Relaxed structures: AgInSe2

The amount of Mn in AgInSe2 was varied, by putting it in place of one Ag atom in cells of 28 and 16 atoms. In each cell the atoms and the lattice relaxed.

AgInSe2 (R-3m), relaxed in HSEsol:
{"group": "R-3m", "cell": {"a": 3.917, "c": 19.642}, "sites": [["Ag", "3a", 0, 0, 0], ["In", "3b", 0, 0, 0.5], ["Se", "6c", 0, 0, 0.2463]]}

Mn substituting for Ag in AgInSe2 (R-3m), 14.3% Mn, spin-polarized, relaxed in r2SCAN:
{"group": "R-3", "cell": {"a": 10.506, "c": 19.741}, "sites": [["Ag", "18f", 0.0457, 0.8095, 0.6662], ["In", "3b", 0, 0, 0.5], ["In", "18f", 0.0498, 0.8122, 0.166], ["Mn", "3a", 0, 0, 0], ["Se", "6c", 0, 0, 0.2472], ["Se", "18f", 0.049, 0.8092, 0.4201], ["Se", "18f", 0.0494, 0.8164, 0.9169]]}

Mn substituting for Ag in AgInSe2 (R-3m), 14.3% Mn, spin-polarized, relaxed in PBEsol:
{"group": "R-3", "cell": {"a": 10.429, "c": 19.282}, "sites": [["Ag", "18f", 0.047, 0.8092, 0.6661], ["In", "3b", 0, 0, 0.5], ["In", "18f", 0.0493, 0.8115, 0.1667], ["Mn", "3a", 0, 0, 0], ["Se", "6c", 0, 0, 0.2511], ["Se", "18f", 0.0485, 0.8174, 0.9198], ["Se", "18f", 0.0487, 0.8093, 0.417]]}

Mn substituting for Ag in AgInSe2 (R-3m), 14.3% Mn, spin-polarized, relaxed in r2SCAN+rVV10:
{"group": "R-3", "cell": {"a": 10.452, "c": 19.606}, "sites": [["Ag", "18f", 0.0459, 0.8095, 0.6661], ["In", "3b", 0, 0, 0.5], ["In", "18f", 0.0496, 0.8118, 0.1663], ["Mn", "3a", 0, 0, 0], ["Se", "6c", 0, 0, 0.2478], ["Se", "18f", 0.0487, 0.809, 0.4196], ["Se", "18f", 0.0492, 0.8161, 0.9172]]}

Mn substituting for Ag in AgInSe2 (R-3m), 14.3% Mn, spin-polarized, relaxed in HSE06:
{"group": "R-3", "cell": {"a": 10.493, "c": 19.872}, "sites": [["Ag", "18f", 0.0449, 0.8094, 0.6663], ["In", "3b", 0, 0, 0.5], ["In", "18f", 0.0504, 0.8129, 0.1656], ["Mn", "3a", 0, 0, 0], ["Se", "6c", 0, 0, 0.2454], ["Se", "18f", 0.0492, 0.8092, 0.4216], ["Se", "18f", 0.0501, 0.8164, 0.9158]]}

Mn substituting for Ag in AgInSe2 (R-3m), 14.3% Mn, spin-polarized, relaxed in HSEsol:
{"group": "R-3", "cell": {"a": 10.374, "c": 19.544}, "sites": [["Ag", "18f", 0.0455, 0.8093, 0.6662], ["In", "3b", 0, 0, 0.5], ["In", "18f", 0.0502, 0.8125, 0.1661], ["Mn", "3a", 0, 0, 0], ["Se", "6c", 0, 0, 0.2469], ["Se", "18f", 0.0487, 0.809, 0.4203], ["Se", "18f", 0.0499, 0.8157, 0.9164]]}

Mn substituting for Ag in AgInSe2 (R-3m), 25% Mn, spin-polarized, relaxed in r2SCAN:
{"group": "R-3m", "cell": {"a": 7.956, "c": 19.65}, "sites": [["Ag", "9e", 0, 0.5, 0], ["In", "3b", 0, 0, 0.5], ["In", "9d", 0, 0.5, 0.5], ["Mn", "3a", 0, 0, 0], ["Se", "6c", 0, 0, 0.247], ["Se", "18h", 0.0085, 0.5042, 0.7499]]}

Mn substituting for Ag in AgInSe2 (R-3m), 25% Mn, spin-polarized, relaxed in PBEsol:
{"group": "R-3m", "cell": {"a": 7.892, "c": 19.23}, "sites": [["Ag", "9e", 0, 0.5, 0], ["In", "3b", 0, 0, 0.5], ["In", "9d", 0, 0.5, 0.5], ["Mn", "3a", 0, 0, 0], ["Se", "6c", 0, 0, 0.2499], ["Se", "18h", 0.0118, 0.5059, 0.7467]]}

Mn substituting for Ag in AgInSe2 (R-3m), 25% Mn, spin-polarized, relaxed in r2SCAN+rVV10:
{"group": "R-3m", "cell": {"a": 7.914, "c": 19.531}, "sites": [["Ag", "9e", 0, 0.5, 0], ["In", "3b", 0, 0, 0.5], ["In", "9d", 0, 0.5, 0.5], ["Mn", "3a", 0, 0, 0], ["Se", "6c", 0, 0, 0.2475], ["Se", "18h", 0.0079, 0.504, 0.7496]]}

Mn substituting for Ag in AgInSe2 (R-3m), 25% Mn, spin-polarized, relaxed in HSE06:
{"group": "R-3m", "cell": {"a": 7.949, "c": 19.747}, "sites": [["Ag", "9e", 0, 0.5, 0], ["In", "3b", 0, 0, 0.5], ["In", "9d", 0, 0.5, 0.5], ["Mn", "3a", 0, 0, 0], ["Se", "6c", 0, 0, 0.2459], ["Se", "18h", 0.0056, 0.5028, 0.7512]]}

Mn substituting for Ag in AgInSe2 (R-3m), 25% Mn, spin-polarized, relaxed in HSEsol:
{"group": "R-3m", "cell": {"a": 7.862, "c": 19.47}, "sites": [["Ag", "9e", 0, 0.5, 0], ["In", "3b", 0, 0, 0.5], ["In", "9d", 0, 0.5, 0.5], ["Mn", "3a", 0, 0, 0], ["Se", "6c", 0, 0, 0.2469], ["Se", "18h", 0.0041, 0.5021, 0.7504]]}
